Tetragonal MgCu5Sn from first principles

This crystal was built from MgPt5Sn (P4/mmm) by replacing Pt by Cu.

r2SCAN: meta-GGA DFT (VASP), gave the structure
HSE06: hybrid DFT (our DFT code), relaxed for itself
PBEsol: plane-wave DFT (VASP), relaxed for itself
PET-OMat-S: machine-learned potential, relaxed for itself

Computing times, on virtual CPUs of a shared AMD EPYC server
Method | k-points | One run
r2SCAN (VASP) | 9×9×5 | not given
PBEsol (VASP) | 9×9×5 | not given
HSE06 (our DFT code) | 7×7×4 | 74 s on 4 CPUs
PET-OMat-S | n/a | under 1 s on 1 CPU
One run is the wall time to compute the 7-atom cell from scratch, at fixed geometry with those k-points, plus any analysis of its bands, orbitals and charges, which differs between methods.

Optical values are for the mean permittivity over polarisations, from direct transitions, broadened by 0.1 eV or more, and lack excitons, local fields and phonons. They have a k-mesh of their own (16×16×10), which can leave them a few per cent off. Free electrons have Gaussian fillings of 0.2 eV here, and an assumed damping of 0.1 eV. In tests on known metals, the reflectance of orange or red light was typically 5 points off, but up to 30 in coloured ones such as copper and gold. A good reflector's index mostly follows from the damping, and can be several times off. In tests on known crystals, the index and extinction at 193 nm were typically 0.1 off, and at times 0.6. HSE06 tends to make a metal's bands too wide and its moments too large, so a GGA is often nearer to measurement. The density of states is a broadened average over interpolated bands, and can be 20% or more from the value at the Fermi level itself.

The crystal is tetragonal, P4/mmm (No. 123), with a = 3.583 Å, c = 8.031 Å. Its sites are Mg 1a (0, 0, 0); Sn 1d (1/2, 1/2, 1/2); Cu 1c (1/2, 1/2, 0), 4i (0, 1/2, 0.245).

At 0 K, rVV10 in our DFT code finds no imaginary vibration at the zone centre, though PET-OMat-S finds almost no stiffness against one strain. In r2SCAN it is unstable against its elements.

Formation energy (eV/atom): r2SCAN gives 0.071, HSE06 gives 0.053, PBEsol gives 0.051, PET-OMat-S gives 0.045
Volume per atom (Å³): r2SCAN gives 14.73, HSE06 gives 15.24, PBEsol gives 14.57, PET-OMat-S gives 15.17
Reflectance at 589 nm (%): r2SCAN gives 80.6, PBEsol gives 78.4
Refractive index at 589 nm: r2SCAN gives 0.94, PBEsol gives 1.08
Extinction coefficient at 193 nm: r2SCAN gives 1.76, PBEsol gives 1.81
Density of states at E_F (states/eV per atom): r2SCAN gives 0.31, HSE06 gives 0.32, PBEsol gives 0.32
Highest phonon at Γ (cm⁻¹): PET-OMat-S gives 316

It has no band gap in r2SCAN. It has none in HSE06 either.